Relaxed structures: RuIr

Biaxial strain was applied to RuIr in the (0001) plane. Positive strain is tensile. The atoms and the rest of the lattice relaxed, so that the only stress is the imposed one.

RuIr (P-3m1), relaxed in SCAN (VASP):
{"group": "P-3m1", "cell": {"a": 2.693, "c": 8.592}, "sites": [["Ir", "2d", "1/3", "2/3", 0.8702], ["Ru", "2d", "1/3", "2/3", 0.3787]]}

RuIr (P-3m1), relaxed in vdW-DF (SIESTA):
{"group": "P-3m1", "cell": {"a": 2.774, "c": 8.822}, "sites": [["Ir", "2d", "1/3", "2/3", 0.8688], ["Ru", "2d", "1/3", "2/3", 0.3802]]}

RuIr (P-3m1), -1% biaxial strain in the (0001) plane, relaxed in r2SCAN (VASP):
{"group": "P-3m1", "cell": {"a": 2.696, "c": 8.738}, "sites": [["Ir", "2d", "1/3", "2/3", 0.869], ["Ru", "2d", "1/3", "2/3", 0.3804]]}

RuIr (P-3m1), -1% biaxial strain in the (0001) plane, relaxed in PBEsol (VASP):
{"group": "P-3m1", "cell": {"a": 2.682, "c": 8.689}, "sites": [["Ir", "2d", "1/3", "2/3", 0.8692], ["Ru", "2d", "1/3", "2/3", 0.3801]]}

RuIr (P-3m1), -1% biaxial strain in the (0001) plane, relaxed in SCAN (VASP):
{"group": "P-3m1", "cell": {"a": 2.666, "c": 8.649}, "sites": [["Ir", "2d", "1/3", "2/3", 0.87], ["Ru", "2d", "1/3", "2/3", 0.3789]]}

RuIr (P-3m1), -1% biaxial strain in the (0001) plane, relaxed in vdW-DF (SIESTA):
{"group": "P-3m1", "cell": {"a": 2.747, "c": 8.88}, "sites": [["Ir", "2d", "1/3", "2/3", 0.8688], ["Ru", "2d", "1/3", "2/3", 0.3803]]}

RuIr (P-3m1), -2% biaxial strain in the (0001) plane, relaxed in r2SCAN (VASP):
{"group": "P-3m1", "cell": {"a": 2.669, "c": 8.798}, "sites": [["Ir", "2d", "1/3", "2/3", 0.8689], ["Ru", "2d", "1/3", "2/3", 0.3805]]}

RuIr (P-3m1), -2% biaxial strain in the (0001) plane, relaxed in PBEsol (VASP):
{"group": "P-3m1", "cell": {"a": 2.655, "c": 8.749}, "sites": [["Ir", "2d", "1/3", "2/3", 0.8691], ["Ru", "2d", "1/3", "2/3", 0.3803]]}

RuIr (P-3m1), -2% biaxial strain in the (0001) plane, relaxed in SCAN (VASP):
{"group": "P-3m1", "cell": {"a": 2.639, "c": 8.706}, "sites": [["Ir", "2d", "1/3", "2/3", 0.8699], ["Ru", "2d", "1/3", "2/3", 0.379]]}

RuIr (P-3m1), -2% biaxial strain in the (0001) plane, relaxed in vdW-DF (SIESTA):
{"group": "P-3m1", "cell": {"a": 2.719, "c": 8.939}, "sites": [["Ir", "2d", "1/3", "2/3", 0.8687], ["Ru", "2d", "1/3", "2/3", 0.3804]]}

RuIr (P-3m1), -3% biaxial strain in the (0001) plane, relaxed in r2SCAN (VASP):
{"group": "P-3m1", "cell": {"a": 2.642, "c": 8.855}, "sites": [["Ir", "2d", "1/3", "2/3", 0.8688], ["Ru", "2d", "1/3", "2/3", 0.3805]]}

RuIr (P-3m1), -3% biaxial strain in the (0001) plane, relaxed in PBEsol (VASP):
{"group": "P-3m1", "cell": {"a": 2.628, "c": 8.807}, "sites": [["Ir", "2d", "1/3", "2/3", 0.869], ["Ru", "2d", "1/3", "2/3", 0.3803]]}

RuIr (P-3m1), -3% biaxial strain in the (0001) plane, relaxed in SCAN (VASP):
{"group": "P-3m1", "cell": {"a": 2.612, "c": 8.762}, "sites": [["Ir", "2d", "1/3", "2/3", 0.8698], ["Ru", "2d", "1/3", "2/3", 0.3789]]}

RuIr (P-3m1), -3% biaxial strain in the (0001) plane, relaxed in vdW-DF (SIESTA):
{"group": "P-3m1", "cell": {"a": 2.691, "c": 8.995}, "sites": [["Ir", "2d", "1/3", "2/3", 0.8687], ["Ru", "2d", "1/3", "2/3", 0.3804]]}

RuIr (P-3m1), -3% biaxial strain in the (0001) plane, other dimensions held, relaxed in r2SCAN (VASP):
{"group": "P-3m1", "cell": {"a": 2.642, "c": 8.679}, "sites": [["Ir", "2d", "1/3", "2/3", 0.8693], ["Ru", "2d", "1/3", "2/3", 0.3803]]}

RuIr (P-3m1), -3% biaxial strain in the (0001) plane, other dimensions held, relaxed in PBEsol (VASP):
{"group": "P-3m1", "cell": {"a": 2.628, "c": 8.632}, "sites": [["Ir", "2d", "1/3", "2/3", 0.8694], ["Ru", "2d", "1/3", "2/3", 0.3801]]}

RuIr (P-3m1), -3% biaxial strain in the (0001) plane, other dimensions held, relaxed in SCAN (VASP):
{"group": "P-3m1", "cell": {"a": 2.612, "c": 8.592}, "sites": [["Ir", "2d", "1/3", "2/3", 0.8704], ["Ru", "2d", "1/3", "2/3", 0.379]]}

RuIr (P-3m1), -3% biaxial strain in the (0001) plane, other dimensions held, relaxed in vdW-DF (SIESTA):
{"group": "P-3m1", "cell": {"a": 2.691, "c": 8.822}, "sites": [["Ir", "2d", "1/3", "2/3", 0.8691], ["Ru", "2d", "1/3", "2/3", 0.38]]}
